Relaxed structures: W2Re

Films of W2Re with (001) faces were cut to different thicknesses. Each has the bulk's composition, and bare surfaces. Indices refer to the conventional cell of the ordered crystal (Fmmm). On the cubic axes of the simpler crystal in which W and Re aren't told apart, (001) is of the type {110}. The in-plane lattice was held at the bulk's, and all atoms relaxed.

W2Re (Fmmm), relaxed in LDA (Quantum ESPRESSO):
{"group": "Fmmm", "cell": {"a": 3.108, "b": 4.413, "c": 13.194}, "sites": [["Re", "4a", 0, 0, 0], ["W", "8i", 0, 0, 0.3343]]}

The (001) surface of W2Re (Fmmm), 6.6 Å film, relaxed in LDA (Quantum ESPRESSO):
3
Lattice="2.6986 -0.0001 0 -0.9092 2.5408 0 0 0 17.373" pbc="T T F"
W 0 0 6.569
Re 0.895 1.27 8.686
W 0 0 10.804

The (001) surface of W2Re (Fmmm), 13.2 Å film, relaxed in LDA (Quantum ESPRESSO):
6
Lattice="2.6986 -0.0001 0 -0.9092 2.5408 0 0 0 23.9702" pbc="T T F"
W 0 0 6.557
Re 0.895 1.27 8.669
W 0 0 10.871
W 0.895 1.27 13.099
Re 0 0 15.301
W 0.895 1.27 17.413

The (001) surface of W2Re (Fmmm), 19.8 Å film, relaxed in LDA (Quantum ESPRESSO):
9
Lattice="2.6986 -0.0001 0 -0.9092 2.5408 0 0 0 30.5674" pbc="T T F"
W 0 0 6.559
Re 0.895 1.27 8.667
W 0 0 10.867
W 0.895 1.27 13.096
Re 0 0 15.284
W 0.895 1.27 17.472
W 0 0 19.7
Re 0.895 1.27 21.9
W 0 0 24.008
